Relaxed structures: ZrAg

The crystal structure of ZrAg was changed from P4/nmm to CuPt type, CsCl type or P4/mmm. The composition was held, and the atoms and the lattice relaxed within each structure's symmetry.

ZrAg (R-3m), relaxed in PBEsol:
{"group": "R-3m", "cell": {"a": 2.964, "c": 15.146}, "sites": [["Ag", "3b", 0, 0, 0.5], ["Zr", "3a", 0, 0, 0]]}

ZrAg (Pm-3m), unstable to distortion according to a learned potential, relaxed in PBEsol:
{"group": "Pm-3m", "cell": {"a": 3.392}, "sites": [["Ag", "1b", 0.5, 0.5, 0.5], ["Zr", "1a", 0, 0, 0]]}

ZrAg (P4/mmm), relaxed in PBEsol:
{"group": "P4/mmm", "cell": {"a": 2.965, "c": 4.307}, "sites": [["Ag", "1a", 0, 0, 0], ["Zr", "1d", 0.5, 0.5, 0.5]]}

ZrAg (P4/mmm), relaxed in r2SCAN:
{"group": "P4/mmm", "cell": {"a": 3.005, "c": 4.342}, "sites": [["Ag", "1a", 0, 0, 0], ["Zr", "1d", 0.5, 0.5, 0.5]]}
